Trigonal TiTaSi3C5 from first principles

This crystal was modelled from TiMoSi3C5 (P3m1; itself made from SiC by substitution) by replacing Mo by Ta.

We optimised the atoms and lattice with plane-wave r2SCAN in our DFT code, keeping the symmetry. For comparison we relaxed it with the hybrid HSE06 (our DFT code) and PBEsol (our DFT code).

Computing times, on virtual CPUs of a shared AMD EPYC server
Method | k-points | One run
r2SCAN (our DFT code) | 11×11×2 | 32 s on 1 CPU
PBEsol (our DFT code) | 11×11×2 | 23 s on 1 CPU
v2-sregTM (VASP) | 11×11×2 | not given
MS2 (GPAW) | 11×11×2 | not given
HSE06 (our DFT code) | 10×10×2 | 83 s on 2 CPUs
One run is the wall time to compute the 10-atom cell from scratch, at fixed geometry with those k-points, plus any analysis of its bands, orbitals and charges, which differs between methods.

The formation energy's elemental references include diamond-cubic C. HSE06 tends to make a metal's bands too wide and its moments too large, so a GGA is often nearer to measurement. The density of states is a broadened average over interpolated bands, and can be 20% or more from the value at the Fermi level itself.

{"space_group": "P3m1 (No. 156)", "abc_angstrom": [3.183, 3.183, 13.326], "angles": [90, 90, 120], "sites": [["C", "1a", 0, 0, 0.9394], ["C", "1c", 0.6667, 0.3333, 0.3514], ["C", "1b", 0.3333, 0.6667, 0.1644], ["C", "1a", 0, 0, 0.5385], ["C", "1b", 0.3333, 0.6667, 0.7565], ["Si", "1a", 0, 0, 0.3968], ["Si", "1a", 0, 0, 0.7952], ["Si", "1c", 0.6667, 0.3333, 0.2081], ["Ti", "1b", 0.3333, 0.6667, 0.5959], ["Ta", "1b", 0.3333, 0.6667, 0.0038]]}

Property | r2SCAN | HSE06 | PBEsol
Formation energy (eV/atom) | −0.145 | −0.073 | −0.030
Volume per atom (Å³) | 11.69 | 11.62 | 11.59
Bulk modulus (GPa) | n/a | 210 | 201
Density of states at E_F (states/eV per atom) | 0.38 | 0.27 | 0.41
Shear modulus (GPa) | n/a | n/a | 88
Debye temperature from elasticity (K) | n/a | n/a | 597

It has no band gap in r2SCAN, and the states at the Fermi level are mainly Ta d and Ti d. It has none in HSE06 either.

At 0 K, r2SCAN finds no imaginary vibration at the zone centre.